Relaxed structures: HfPtAl

In HfPtAl, one Pt atom in 12 (9-fold site) was replaced by Ni, Pd or Au. All runs used one cell of 36 atoms, in which the atoms and the lattice relaxed.

Ni substituting for Pt (9-fold site) in HfPtAl (P-62c), 1 in 12, relaxed in r2SCAN:
{"group": "P-6", "cell": {"a": 7.081, "c": 14.266}, "sites": [["Al", "6l", 0.0004, 0.7432, 0.3732], ["Al", "6l", 0.254, 0.2522, 0.1181], ["Hf", "3j", 0.0222, 0.4112, 0], ["Hf", "3k", 0.0204, 0.4137, 0.5], ["Hf", "6l", 0.4141, 0.0206, 0.2474], ["Ni", "1a", 0, 0, 0], ["Pt", "1b", 0, 0, 0.5], ["Pt", "2g", 0, 0, 0.2459], ["Pt", "2h", "1/3", "2/3", 0.1387], ["Pt", "2h", "1/3", "2/3", 0.3596], ["Pt", "2i", "2/3", "1/3", 0.1097], ["Pt", "2i", "2/3", "1/3", 0.3882]]}

Ni substituting for Pt (9-fold site) in HfPtAl (P-62c), 1 in 12, relaxed in PBEsol:
{"group": "P-6", "cell": {"a": 7.071, "c": 14.108}, "sites": [["Al", "6l", 0.0003, 0.7409, 0.3733], ["Al", "6l", 0.2561, 0.2544, 0.1184], ["Hf", "3j", 0.0232, 0.4105, 0], ["Hf", "3k", 0.0216, 0.4128, 0.5], ["Hf", "6l", 0.4132, 0.0216, 0.2475], ["Ni", "1a", 0, 0, 0], ["Pt", "1b", 0, 0, 0.5], ["Pt", "2g", 0, 0, 0.2462], ["Pt", "2h", "1/3", "2/3", 0.1392], ["Pt", "2h", "1/3", "2/3", 0.3593], ["Pt", "2i", "2/3", "1/3", 0.1093], ["Pt", "2i", "2/3", "1/3", 0.3888]]}

Ni substituting for Pt (9-fold site) in HfPtAl (P-62c), 1 in 12, relaxed in HSE06:
{"group": "P-6", "cell": {"a": 7.109, "c": 14.169}, "sites": [["Al", "6l", 0.0007, 0.743, 0.3731], ["Al", "6l", 0.2555, 0.2538, 0.1182], ["Hf", "3j", 0.0227, 0.4125, 0], ["Hf", "3k", 0.0202, 0.4131, 0.5], ["Hf", "6l", 0.4131, 0.0205, 0.2476], ["Ni", "1a", 0, 0, 0], ["Pt", "1b", 0, 0, 0.5], ["Pt", "2g", 0, 0, 0.245], ["Pt", "2h", "1/3", "2/3", 0.1392], ["Pt", "2h", "1/3", "2/3", 0.3592], ["Pt", "2i", "2/3", "1/3", 0.1094], ["Pt", "2i", "2/3", "1/3", 0.3884]]}

Ni substituting for Pt (9-fold site) in HfPtAl (P-62c), 1 in 12, relaxed in HSEsol:
{"group": "P-6", "cell": {"a": 7.066, "c": 14.059}, "sites": [["Al", "6l", 0.0007, 0.7425, 0.3731], ["Al", "6l", 0.2556, 0.2538, 0.1181], ["Hf", "3j", 0.0231, 0.4126, 0], ["Hf", "3k", 0.0206, 0.4132, 0.5], ["Hf", "6l", 0.4133, 0.0208, 0.2476], ["Ni", "1a", 0, 0, 0], ["Pt", "1b", 0, 0, 0.5], ["Pt", "2g", 0, 0, 0.2451], ["Pt", "2h", "1/3", "2/3", 0.1393], ["Pt", "2h", "1/3", "2/3", 0.359], ["Pt", "2i", "2/3", "1/3", 0.1092], ["Pt", "2i", "2/3", "1/3", 0.3887]]}

Pd substituting for Pt (9-fold site) in HfPtAl (P-62c), 1 in 12, relaxed in r2SCAN:
{"group": "P-6", "cell": {"a": 7.101, "c": 14.307}, "sites": [["Al", "6l", 0.0002, 0.7406, 0.1236], ["Al", "6l", 0.0005, 0.7428, 0.3742], ["Hf", "3j", 0.0233, 0.4198, 0], ["Hf", "3k", 0.0212, 0.4138, 0.5], ["Hf", "6l", 0.4131, 0.0213, 0.2496], ["Pd", "1a", 0, 0, 0], ["Pt", "1b", 0, 0, 0.5], ["Pt", "2g", 0, 0, 0.2472], ["Pt", "2h", "1/3", "2/3", 0.1409], ["Pt", "2h", "1/3", "2/3", 0.3598], ["Pt", "2i", "2/3", "1/3", 0.1105], ["Pt", "2i", "2/3", "1/3", 0.3893]]}

Pd substituting for Pt (9-fold site) in HfPtAl (P-62c), 1 in 12, relaxed in PBEsol:
{"group": "P-6", "cell": {"a": 7.093, "c": 14.131}, "sites": [["Al", "6l", 0.0001, 0.7386, 0.1236], ["Al", "6l", 0.0005, 0.7403, 0.3743], ["Hf", "3j", 0.0243, 0.4182, 0], ["Hf", "3k", 0.0221, 0.4129, 0.5], ["Hf", "6l", 0.4121, 0.0223, 0.2495], ["Pd", "1a", 0, 0, 0], ["Pt", "1b", 0, 0, 0.5], ["Pt", "2g", 0, 0, 0.2475], ["Pt", "2h", "1/3", "2/3", 0.1412], ["Pt", "2h", "1/3", "2/3", 0.3594], ["Pt", "2i", "2/3", "1/3", 0.11], ["Pt", "2i", "2/3", "1/3", 0.3897]]}

Pd substituting for Pt (9-fold site) in HfPtAl (P-62c), 1 in 12, relaxed in HSE06:
{"group": "P-6", "cell": {"a": 7.129, "c": 14.202}, "sites": [["Al", "6l", 0.0003, 0.7397, 0.124], ["Al", "6l", 0.0005, 0.7413, 0.3743], ["Hf", "3j", 0.0235, 0.4199, 0], ["Hf", "3k", 0.0213, 0.4132, 0.5], ["Hf", "6l", 0.4124, 0.0214, 0.2498], ["Pd", "1a", 0, 0, 0], ["Pt", "1b", 0, 0, 0.5], ["Pt", "2g", 0, 0, 0.2474], ["Pt", "2h", "1/3", "2/3", 0.1413], ["Pt", "2h", "1/3", "2/3", 0.3592], ["Pt", "2i", "2/3", "1/3", 0.1099], ["Pt", "2i", "2/3", "1/3", 0.3897]]}

Pd substituting for Pt (9-fold site) in HfPtAl (P-62c), 1 in 12, relaxed in HSEsol:
{"group": "P-6", "cell": {"a": 7.087, "c": 14.086}, "sites": [["Al", "6l", 0.0002, 0.7393, 0.1238], ["Al", "6l", 0.0005, 0.7409, 0.3743], ["Hf", "3j", 0.0238, 0.419, 0], ["Hf", "3k", 0.0217, 0.4132, 0.5], ["Hf", "6l", 0.4123, 0.0217, 0.2497], ["Pd", "1a", 0, 0, 0], ["Pt", "1b", 0, 0, 0.5], ["Pt", "2g", 0, 0, 0.2474], ["Pt", "2h", "1/3", "2/3", 0.1414], ["Pt", "2h", "1/3", "2/3", 0.3591], ["Pt", "2i", "2/3", "1/3", 0.1097], ["Pt", "2i", "2/3", "1/3", 0.3899]]}

Au substituting for Pt (9-fold site) in HfPtAl (P-62c), 1 in 12, relaxed in r2SCAN:
{"group": "P-6", "cell": {"a": 7.105, "c": 14.349}, "sites": [["Al", "6l", 0.0005, 0.7409, 0.3754], ["Al", "6l", 0.0011, 0.7383, 0.1277], ["Au", "1a", 0, 0, 0], ["Hf", "3j", 0.0235, 0.4201, 0], ["Hf", "3k", 0.0225, 0.4146, 0.5], ["Hf", "6l", 0.4129, 0.023, 0.2512], ["Pt", "1b", 0, 0, 0.5], ["Pt", "2g", 0, 0, 0.2502], ["Pt", "2h", "1/3", "2/3", 0.1416], ["Pt", "2h", "1/3", "2/3", 0.3592], ["Pt", "2i", "2/3", "1/3", 0.1094], ["Pt", "2i", "2/3", "1/3", 0.3905]]}

Au substituting for Pt (9-fold site) in HfPtAl (P-62c), 1 in 12, relaxed in PBEsol:
{"group": "P-6", "cell": {"a": 7.091, "c": 14.202}, "sites": [["Al", "6l", 0.0005, 0.7389, 0.3754], ["Al", "6l", 0.001, 0.7364, 0.1276], ["Au", "1a", 0, 0, 0], ["Hf", "3j", 0.0248, 0.4195, 0], ["Hf", "3k", 0.0237, 0.4139, 0.5], ["Hf", "6l", 0.4123, 0.024, 0.2511], ["Pt", "1b", 0, 0, 0.5], ["Pt", "2g", 0, 0, 0.2502], ["Pt", "2h", "1/3", "2/3", 0.1421], ["Pt", "2h", "1/3", "2/3", 0.3588], ["Pt", "2i", "2/3", "1/3", 0.1088], ["Pt", "2i", "2/3", "1/3", 0.391]]}

Au substituting for Pt (9-fold site) in HfPtAl (P-62c), 1 in 12, relaxed in HSE06:
{"group": "P-6", "cell": {"a": 7.124, "c": 14.284}, "sites": [["Al", "6l", 0.0004, 0.7401, 0.3755], ["Al", "6l", 0.0012, 0.7377, 0.128], ["Au", "1a", 0, 0, 0], ["Hf", "3j", 0.0234, 0.42, 0], ["Hf", "3k", 0.0224, 0.414, 0.5], ["Hf", "6l", 0.4124, 0.0228, 0.2513], ["Pt", "1b", 0, 0, 0.5], ["Pt", "2g", 0, 0, 0.2503], ["Pt", "2h", "1/3", "2/3", 0.1419], ["Pt", "2h", "1/3", "2/3", 0.3589], ["Pt", "2i", "2/3", "1/3", 0.1089], ["Pt", "2i", "2/3", "1/3", 0.3909]]}

Au substituting for Pt (9-fold site) in HfPtAl (P-62c), 1 in 12, relaxed in HSEsol:
{"group": "P-6", "cell": {"a": 7.081, "c": 14.176}, "sites": [["Al", "6l", 0.0005, 0.7397, 0.3755], ["Al", "6l", 0.0012, 0.7374, 0.1279], ["Au", "1a", 0, 0, 0], ["Hf", "3j", 0.0237, 0.4199, 0], ["Hf", "3k", 0.0229, 0.4142, 0.5], ["Hf", "6l", 0.4126, 0.0234, 0.2513], ["Pt", "1b", 0, 0, 0.5], ["Pt", "2g", 0, 0, 0.2503], ["Pt", "2h", "1/3", "2/3", 0.1422], ["Pt", "2h", "1/3", "2/3", 0.3586], ["Pt", "2i", "2/3", "1/3", 0.1088], ["Pt", "2i", "2/3", "1/3", 0.3911]]}
